Relaxed structures: In4GaAs2Sb3

Films of In4GaAs2Sb3 with (100) faces were cut to different thicknesses. Each has the bulk's composition, and bare surfaces. Indices refer to the conventional cell of the ordered crystal (Imm2). On the tetragonal axes of the simpler crystal in which Ga and In aren't told apart, (100) is of the type {100}. The in-plane lattice was held at the bulk's, and all atoms relaxed.

In4GaAs2Sb3 (Imm2), relaxed in r2SCAN:
{"group": "Imm2", "cell": {"a": 4.452, "b": 4.465, "c": 31.407}, "sites": [["As", "2a", 0, 0, 0.3461], ["As", "2a", 0, 0, 0.5487], ["Ga", "2b", 0, 0.5, 0.8051], ["In", "2b", 0, 0.5, 0.0013], ["In", "2b", 0, 0.5, 0.2038], ["In", "2b", 0, 0.5, 0.3934], ["In", "2b", 0, 0.5, 0.5957], ["Sb", "2a", 0, 0, 0.15], ["Sb", "2a", 0, 0, 0.7583], ["Sb", "2a", 0, 0, 0.9475]]}

In4GaAs2Sb3 (Imm2), relaxed in PBEsol:
{"group": "Imm2", "cell": {"a": 4.437, "b": 4.452, "c": 31.17}, "sites": [["As", "2b", 0, 0.5, 0.346], ["As", "2b", 0, 0.5, 0.5487], ["Ga", "2a", 0, 0, 0.8051], ["In", "2a", 0, 0, 0.0013], ["In", "2a", 0, 0, 0.2038], ["In", "2a", 0, 0, 0.3933], ["In", "2a", 0, 0, 0.5958], ["Sb", "2b", 0, 0.5, 0.1501], ["Sb", "2b", 0, 0.5, 0.7583], ["Sb", "2b", 0, 0.5, 0.9475]]}

The (100) surface of In4GaAs2Sb3 (Imm2), 4.4 Å film, relaxed in r2SCAN:
20
Lattice="31.409 0 0 0 4.465 0 0 0 15.2187" pbc="T T F"
Sb 20.639 0 6.036
Sb 14.271 0 6.135
As 1.808 0 6.324
Sb 8.313 0 6.275
As 26.818 0 6.269
In 21.843 2.233 7.204
In 2.836 2.233 7.342
In 15.475 2.233 7.304
In 27.869 2.233 7.253
Ga 9.32 2.233 7.365
In 18.54 0 7.877
Ga 25.025 0 7.854
In 31.18 0 7.915
In 6.139 0 8.015
In 12.164 0 7.965
As 17.513 2.233 8.895
Sb 24.017 2.233 8.943
As 11.113 2.233 8.95
Sb 29.975 2.233 9.084
Sb 4.935 2.233 9.183

The (100) surface of In4GaAs2Sb3 (Imm2), 4.4 Å film, relaxed in PBEsol:
20
Lattice="31.1696 0 0 0 4.4515 0 0 0 15.2187" pbc="T T F"
Sb 14.151 0 6.125
Sb 20.485 0 6.056
As 26.63 0 6.227
As 1.778 0 6.308
Sb 8.278 0 6.277
In 21.68 2.226 7.227
In 27.653 2.226 7.248
In 2.798 2.226 7.337
In 15.343 2.226 7.303
Ga 9.26 2.226 7.39
Ga 24.845 0 7.829
In 18.383 0 7.882
In 30.927 0 7.916
In 6.095 0 7.992
In 12.068 0 7.971
As 17.363 2.226 8.911
Sb 23.863 2.226 8.941
As 11.045 2.226 8.992
Sb 29.736 2.226 9.094
Sb 4.9 2.226 9.163

The (100) surface of In4GaAs2Sb3 (Imm2), 6.7 Å film, relaxed in r2SCAN:
30
Lattice="31.409 0 0 0 4.465 0 0 0 17.4374" pbc="T T F"
Sb 14.021 0 6.127
Sb 20.218 0 6.123
Sb 8.233 0 6.199
As 1.57 0 6.314
As 26.452 0 6.448
In 2.887 2.233 6.885
In 15.487 2.233 6.919
In 21.711 2.233 6.865
In 27.806 2.233 6.92
Ga 9.452 2.233 7.005
In 0.369 0 8.719
In 6.836 0 8.719
In 12.753 0 8.719
In 18.962 0 8.719
Ga 25.424 0 8.719
Sb 5.066 2.233 8.719
As 11.204 2.233 8.719
As 17.419 2.233 8.719
Sb 23.86 2.233 8.719
Sb 30.013 2.233 8.719
Ga 9.452 2.233 10.432
In 15.487 2.233 10.519
In 27.806 2.233 10.518
In 2.887 2.233 10.552
In 21.711 2.233 10.572
As 26.452 0 10.99
As 1.57 0 11.123
Sb 8.233 0 11.239
Sb 14.021 0 11.31
Sb 20.218 0 11.314

The (100) surface of In4GaAs2Sb3 (Imm2), 6.7 Å film, relaxed in PBEsol:
30
Lattice="31.1696 0 0 0 4.4515 0 0 0 17.4374" pbc="T T F"
Sb 13.906 0 6.131
Sb 20.057 0 6.129
Sb 8.156 0 6.201
As 1.547 0 6.312
As 26.241 0 6.441
In 2.858 2.226 6.907
In 15.361 2.226 6.939
In 21.538 2.226 6.892
In 27.59 2.226 6.939
Ga 9.37 2.226 7.019
In 0.385 0 8.719
In 6.801 0 8.719
In 12.678 0 8.719
In 18.839 0 8.719
Ga 25.254 0 8.719
Sb 5.038 2.226 8.719
As 11.135 2.226 8.719
As 17.301 2.226 8.719
Sb 23.693 2.226 8.719
Sb 29.796 2.226 8.719
Ga 9.37 2.226 10.419
In 2.858 2.226 10.53
In 15.361 2.226 10.498
In 21.538 2.226 10.545
In 27.59 2.226 10.498
As 26.241 0 10.996
As 1.547 0 11.126
Sb 8.156 0 11.237
Sb 13.906 0 11.306
Sb 20.057 0 11.308

The (100) surface of In4GaAs2Sb3 (Imm2), 8.9 Å film, relaxed in r2SCAN:
40
Lattice="31.409 0 0 0 4.465 0 0 0 19.6561" pbc="T T F"
As 1.606 0 5.738
Sb 8.631 0 6.166
As 26.17 0 6.272
Sb 19.987 0 6.471
In 2.837 2.233 6.477
Sb 14.167 0 6.606
In 27.516 2.233 6.734
In 21.484 2.233 7.227
Ga 9.613 2.233 7.268
In 15.503 2.233 7.631
In 0.202 0 7.989
Sb 29.901 2.233 8.203
In 6.705 0 8.263
Sb 4.976 2.233 8.302
Ga 25.244 0 8.552
Sb 23.761 2.233 8.855
In 12.655 0 9.014
In 18.886 0 9.095
As 11.137 2.233 9.171
As 17.405 2.233 9.426
As 1.701 0 10.23
As 26.842 0 10.485
In 3.181 2.233 10.561
In 28.359 2.233 10.643
Sb 8.056 0 10.801
Ga 9.539 2.233 11.104
Sb 20.681 0 11.355
In 22.409 2.233 11.393
Sb 14.197 0 11.453
In 15.906 2.233 11.667
In 31.208 0 12.025
In 5.78 0 12.429
Ga 25.318 0 12.388
In 11.812 0 12.922
Sb 29.872 2.233 13.05
In 18.541 0 13.18
Sb 4.283 2.233 13.185
As 10.465 2.233 13.385
Sb 24.335 2.233 13.49
As 17.31 2.233 13.918

The (100) surface of In4GaAs2Sb3 (Imm2), 8.9 Å film, relaxed in PBEsol:
40
Lattice="31.1696 0 0 0 4.4515 0 0 0 19.6561" pbc="T T F"
As 1.583 0 5.716
Sb 8.577 0 6.145
As 25.943 0 6.286
Sb 19.826 0 6.509
In 2.803 2.226 6.479
Sb 14.08 0 6.62
In 27.284 2.226 6.771
Ga 9.54 2.226 7.265
In 21.307 2.226 7.288
In 15.389 2.226 7.675
In 0.199 0 7.968
In 6.662 0 8.231
Sb 29.674 2.226 8.208
Sb 4.946 2.226 8.281
Ga 25.048 0 8.574
Sb 23.58 2.226 8.898
In 12.571 0 9.015
In 18.751 0 9.129
As 11.065 2.226 9.168
As 17.283 2.226 9.467
As 1.699 0 10.189
As 26.65 0 10.488
In 3.166 2.226 10.527
In 28.156 2.226 10.641
Sb 7.995 0 10.758
Ga 9.463 2.226 11.083
Sb 14.089 0 11.448
Sb 20.531 0 11.376
In 22.247 2.226 11.425
In 15.783 2.226 11.688
In 30.974 0 11.981
In 5.722 0 12.368
Ga 25.125 0 12.391
In 11.699 0 12.885
Sb 29.665 2.226 13.036
Sb 4.241 2.226 13.147
In 18.387 0 13.177
As 10.358 2.226 13.371
Sb 24.162 2.226 13.511
As 17.168 2.226 13.94
